Relaxed structures: AgGaTe2

In AgGaTe2, one Te atom in 16 was replaced by Ge or Sn. All runs used one cell of 32 atoms, in which the atoms and the lattice relaxed.

AgGaTe2 (I-42d), relaxed in r2SCAN+D3(BJ)-ATM (our DFT code):
{"group": "I-42d", "cell": {"a": 6.339, "c": 12.05}, "sites": [["Ag", "4a", 0, 0, 0], ["Ga", "4b", 0, 0, 0.5], ["Te", "8d", 0.2309, 0.75, 0.625]]}

Ge substituting for Te in AgGaTe2 (I-42d), 1 in 16, relaxed in HSE06 (our DFT code):
32
Lattice="6.2285 6.477 -0.1035 -6.2285 6.477 0.1035 -0.2012 6.477 12.0236" pbc="T T T"
Ag 6.175 6.496 -0.073
Ga -2.97 3.236 0.155
Te 1.703 4.924 1.443
Te -1.772 8.045 1.511
Te 1.65 11.247 1.45
Te 4.766 8.155 1.678
Ga 3.141 6.504 2.991
Ag -0.101 9.71 2.999
Ga -3.282 6.478 3.072
Ag 0.399 3.32 3.351
Te -1.632 4.95 4.483
Te 1.482 7.934 4.483
Ge -4.747 7.768 4.587
Te -1.634 11.427 4.587
Ag -3.664 9.797 5.719
Ga -0.178 6.504 5.975
Ag 3.064 9.71 5.967
Ga 0.017 12.955 5.998
Te -1.803 8.155 7.288
Te 1.313 11.247 7.516
Te -4.968 11.401 7.626
Te -1.493 14.522 7.559
Ga -0.295 9.713 8.914
Ag 3.017 12.973 8.936
Ga -0.108 16.187 9.044
Ag -3.263 13.044 9.109
Te 4.495 11.153 10.443
Te 1.262 8.22 10.452
Te -1.733 11.194 10.547
Te 1.5 14.697 10.538
Ga 2.87 9.71 11.946
Ag -0.204 13.044 11.985

Ge substituting for Te in AgGaTe2 (I-42d), 1 in 16, relaxed in PBEsol (our DFT code):
32
Lattice="6.1212 6.3697 -0.1084 -6.1212 6.3697 0.1084 -0.2078 6.3697 11.988" pbc="T T T"
Ag 6.064 6.392 -0.064
Ga -2.896 3.179 0.171
Te 1.578 11.05 1.443
Te 1.644 4.851 1.452
Te -1.705 7.906 1.504
Te 4.764 8.027 1.692
Ga 3.107 6.405 2.994
Ag -0.11 9.551 2.989
Ga -3.237 6.377 3.067
Ag 0.423 3.269 3.349
Te -1.607 4.81 4.454
Te 1.452 7.848 4.468
Ge -4.669 7.652 4.577
Te -1.61 11.18 4.591
Ag -3.64 9.638 5.696
Ga -0.203 6.405 5.943
Ag 3.014 9.551 5.948
Ga 0.021 12.746 5.978
Te -1.86 8.027 7.245
Te 1.327 11.05 7.494
Te -1.511 14.276 7.541
Te -4.861 11.221 7.593
Ga -0.321 9.549 8.875
Ag 2.962 12.762 8.892
Ga -0.104 15.921 9.022
Ag -3.227 12.827 9.08
Te 1.215 8.038 10.416
Te 4.409 11.017 10.408
Te -1.712 11.06 10.517
Te 1.482 14.408 10.508
Ga 2.801 9.551 11.902
Ag -0.197 12.827 11.953

Ge substituting for Te in AgGaTe2 (I-42d), 1 in 16, relaxed in r2SCAN (our DFT code):
32
Lattice="6.209 6.4571 -0.1017 -6.209 6.4571 0.1017 -0.1974 6.4571 12.0096" pbc="T T T"
Ag 6.137 6.481 -0.068
Ga -2.959 3.229 0.158
Te 1.63 11.216 1.445
Te 1.684 4.91 1.451
Te -1.762 8.024 1.512
Te 4.766 8.135 1.684
Ga 3.135 6.485 2.995
Ag -0.107 9.69 2.998
Ga -3.279 6.462 3.07
Ag 0.425 3.282 3.371
Te -1.62 4.922 4.463
Te 1.478 7.927 4.478
Ge -4.731 7.731 4.58
Te -1.632 11.379 4.595
Ag -3.678 9.739 5.687
Ga -0.179 6.485 5.961
Ag 3.063 9.69 5.959
Ga 0.027 12.92 5.988
Te -1.809 8.135 7.272
Te 1.326 11.216 7.511
Te -1.491 14.481 7.546
Te -4.936 11.367 7.607
Ga -0.294 9.686 8.9
Ag 3.028 12.938 8.923
Ga -0.096 16.137 9.033
Ag -3.248 13.01 9.093
Te 1.254 8.18 10.438
Te 4.484 11.125 10.432
Te -1.725 11.175 10.534
Te 1.505 14.637 10.528
Ga 2.855 9.68 11.933
Ag -0.202 13.01 11.975

Ge substituting for Te in AgGaTe2 (I-42d), 1 in 16, relaxed in r2SCAN+D3(BJ)-ATM (our DFT code):
32
Lattice="6.1729 6.4345 -0.1058 -6.1729 6.4345 0.1058 -0.2052 6.4345 11.9409" pbc="T T T"
Ag 6.091 6.459 -0.072
Ga -2.931 3.214 0.168
Te 1.668 4.9 1.436
Te 1.614 11.172 1.43
Te -1.757 7.998 1.505
Te 4.752 8.109 1.685
Ga 3.118 6.463 2.977
Ag -0.111 9.659 2.983
Ga -3.264 6.436 3.05
Ag 0.437 3.274 3.355
Te -1.612 4.899 4.431
Te 1.466 7.9 4.451
Ge -4.707 7.694 4.557
Te -1.629 11.333 4.578
Ag -3.677 9.708 5.653
Ga -0.186 6.463 5.926
Ag 3.044 9.659 5.919
Ga 0.024 12.87 5.959
Te -1.82 8.109 7.218
Te 1.318 11.172 7.472
Te -1.484 14.432 7.504
Te -4.908 11.334 7.572
Ga -0.309 9.649 8.841
Ag 3.014 12.893 8.869
Ag -3.229 12.974 9.049
Ga -0.092 16.081 8.983
Te 1.228 8.147 10.374
Te 4.45 11.08 10.369
Te -1.723 11.135 10.475
Te 1.499 14.581 10.469
Ga 2.819 9.647 11.86
Ag -0.216 12.974 11.9

Ge substituting for Te in AgGaTe2 (I-42d), 1 in 16, relaxed in LDA (CP2K):
32
Lattice="6.0889 6.3339 -0.1026 -6.0889 6.3339 0.1026 -0.1964 6.3339 11.9278" pbc="T T T"
Ag 6.033 6.362 -0.06
Ga -2.885 3.168 0.165
Te 1.57 10.997 1.438
Te 1.632 4.816 1.457
Te -1.701 7.866 1.5
Te 4.734 7.993 1.686
Ga 3.092 6.372 2.977
Ag -0.107 9.5 2.976
Ga -3.213 6.338 3.054
Ag 0.438 3.223 3.356
Te -1.584 4.786 4.429
Te 1.449 7.806 4.447
Ge -4.64 7.578 4.55
Te -1.607 11.12 4.568
Ag -3.629 9.557 5.641
Ga -0.195 6.372 5.918
Ag 3.004 9.5 5.918
Ga 0.021 12.672 5.943
Te -1.837 7.993 7.208
Te 1.327 10.997 7.456
Te -4.824 11.15 7.54
Te -1.491 14.2 7.497
Ga -0.307 9.502 8.832
Ag 2.953 12.696 8.852
Ag -3.203 12.751 9.02
Ga -0.094 15.835 8.975
Te 1.221 7.998 10.361
Te 4.395 10.958 10.36
Te -1.694 11.003 10.462
Te 1.479 14.332 10.461
Ga 2.795 9.501 11.847
Ag -0.185 12.751 11.905

Sn substituting for Te in AgGaTe2 (I-42d), 1 in 16, relaxed in HSE06 (our DFT code):
32
Lattice="6.3112 6.4399 -0.1007 -6.3112 6.4399 0.1007 -0.1959 6.4399 12.1548" pbc="T T T"
Ag -0.018 12.828 0.04
Ga -3.059 3.19 0.101
Te 1.777 4.882 1.412
Te -1.716 7.967 1.491
Te 1.721 11.173 1.477
Te 4.737 8.035 1.594
Ag 0.05 3.479 3.035
Ga 3.158 6.438 3.037
Ag -0.065 9.636 2.998
Ga -3.308 6.496 3.081
Te 1.504 7.87 4.533
Te -1.713 4.941 4.578
Sn -4.807 8.053 4.634
Te -1.59 11.381 4.589
Ga -0.15 6.438 6.029
Ag 3.074 9.636 6.067
Ag -3.352 9.919 6.132
Ga 0.005 12.936 6.085
Te -1.728 8.035 7.472
Te 1.288 11.173 7.588
Te -1.586 14.407 7.675
Te -5.079 11.322 7.754
Ag 3.026 12.828 9.026
Ga -0.243 9.63 9.066
Ga -0.164 16.05 9.14
Ag -3.334 12.922 9.256
Te 1.308 8.152 10.627
Te 4.562 11.076 10.56
Te 1.504 14.592 10.594
Te -1.749 11.096 10.661
Ag -0.164 12.922 12.065
Ga -3.335 16.05 12.181

Sn substituting for Te in AgGaTe2 (I-42d), 1 in 16, relaxed in PBEsol (our DFT code):
32
Lattice="6.2304 6.2802 -0.0788 -6.2304 6.2802 0.0788 -0.1509 6.2802 12.1882" pbc="T T T"
Ag 0 12.489 0.043
Ga -3.042 3.11 0.083
Te 1.725 4.737 1.444
Te -1.622 7.756 1.493
Te 1.677 10.918 1.517
Te 4.694 7.813 1.571
Ag -0.022 3.375 2.993
Ag -0.053 9.398 3
Ga 3.123 6.276 3.064
Ga -3.268 6.399 3.111
Te -1.695 4.785 4.586
Te 1.501 7.735 4.551
Sn -4.729 8.012 4.63
Te -1.533 11.065 4.594
Ga -0.121 6.276 6.038
Ag 3.055 9.398 6.102
Ga 0.04 12.68 6.069
Ag -3.207 9.655 6.188
Te -1.691 7.813 7.531
Te 1.325 10.918 7.585
Te -4.953 11.017 7.737
Te -1.606 14.036 7.687
Ga -0.187 9.39 9.097
Ag 3.002 12.489 9.059
Ga -0.149 15.634 9.162
Ag -3.283 12.56 9.26
Te 4.541 10.855 10.606
Te 1.51 14.182 10.621
Te 1.341 7.901 10.669
Te -1.69 10.865 10.684
Ag -0.096 12.56 12.108
Ga -3.23 15.634 12.206

Sn substituting for Te in AgGaTe2 (I-42d), 1 in 16, relaxed in r2SCAN (our DFT code):
32
Lattice="6.3033 6.4024 -0.0917 -6.3033 6.4024 0.0917 -0.1782 6.4024 12.1614" pbc="T T T"
Ag -0.014 12.746 0.039
Ga -3.065 3.175 0.096
Te 1.765 4.842 1.425
Te -1.693 7.918 1.492
Te 1.716 11.122 1.492
Te 4.727 7.976 1.584
Ag 0.027 3.431 3.024
Ga 3.154 6.396 3.048
Ag -0.061 9.585 2.996
Ga -3.309 6.488 3.097
Te 1.509 7.841 4.538
Te -1.711 4.906 4.574
Sn -4.794 8.069 4.629
Te -1.574 11.308 4.593
Ga -0.136 6.396 6.027
Ag 3.079 9.585 6.08
Ag -3.312 9.834 6.143
Ga 0.024 12.891 6.07
Te -1.709 7.976 7.491
Te 1.302 11.122 7.583
Te -5.05 11.244 7.742
Te -1.592 14.32 7.675
Ag 3.032 12.746 9.037
Ga -0.22 9.577 9.071
Ga -0.156 15.949 9.143
Ag -3.324 12.834 9.253
Te 1.326 8.093 10.636
Te 4.572 11.024 10.572
Te 1.514 14.496 10.601
Te -1.732 11.044 10.664
Ag -0.14 12.834 12.075
Ga -3.307 15.949 12.185

Sn substituting for Te in AgGaTe2 (I-42d), 1 in 16, relaxed in r2SCAN+D3(BJ)-ATM (our DFT code):
32
Lattice="6.2684 6.3796 -0.0975 -6.2684 6.3796 0.0975 -0.1894 6.3796 12.0913" pbc="T T T"
Ag -0.022 12.701 0.039
Ga -3.037 3.161 0.106
Te 1.756 4.835 1.408
Te -1.688 7.884 1.486
Te 1.701 11.076 1.479
Te 4.715 7.951 1.583
Ag 0.043 3.431 3.012
Ga 3.139 6.375 3.029
Ag -0.066 9.55 2.978
Ga -3.299 6.462 3.081
Te -1.71 4.882 4.546
Te 1.496 7.812 4.51
Sn -4.772 8.034 4.607
Te -1.566 11.262 4.571
Ga -0.147 6.375 5.99
Ag 3.058 9.55 6.042
Ga 0.023 12.841 6.036
Ag -3.319 9.811 6.105
Te -1.723 7.951 7.436
Te 1.291 11.076 7.541
Te -1.588 14.264 7.632
Te -5.032 11.214 7.71
Ga -0.239 9.54 9.011
Ag 3.014 12.701 8.981
Ga -0.159 15.891 9.091
Ag -3.313 12.797 9.211
Te 4.536 10.978 10.507
Te 1.505 14.441 10.538
Te 1.298 8.062 10.573
Te -1.733 11.004 10.604
Ag -0.153 12.797 11.997
Ga -3.306 15.891 12.118

Sn substituting for Te in AgGaTe2 (I-42d), 1 in 16, relaxed in LDA (CP2K):
32
Lattice="6.1969 6.2461 -0.073 -6.1969 6.2461 0.073 -0.1394 6.2461 12.1256" pbc="T T T"
Ag -0.002 12.431 0.039
Ga -3.028 3.1 0.079
Te 1.709 4.71 1.445
Te -1.622 7.723 1.492
Te 1.667 10.867 1.51
Te 4.661 7.777 1.564
Ag 0.004 3.319 3.009
Ga 3.108 6.242 3.047
Ag -0.047 9.35 2.991
Ga -3.245 6.36 3.097
Te 1.497 7.692 4.529
Te -1.675 4.761 4.558
Sn -4.7 7.921 4.602
Te -1.528 11.007 4.573
Ga -0.114 6.242 6.011
Ga 0.042 12.607 6.034
Ag 3.041 9.35 6.067
Ag -3.207 9.565 6.122
Te -1.667 7.777 7.493
Te 1.327 10.867 7.547
Te -1.581 13.969 7.639
Te -4.912 10.956 7.685
Ag 2.996 12.431 9.019
Ga -0.175 9.346 9.051
Ga -0.134 15.557 9.114
Ag -3.25 12.496 9.199
Te 1.347 7.865 10.61
Te -1.671 10.811 10.628
Te 4.526 10.798 10.555
Te 1.507 14.111 10.573
Ag -0.092 12.496 12.057
Ga -3.208 15.557 12.142
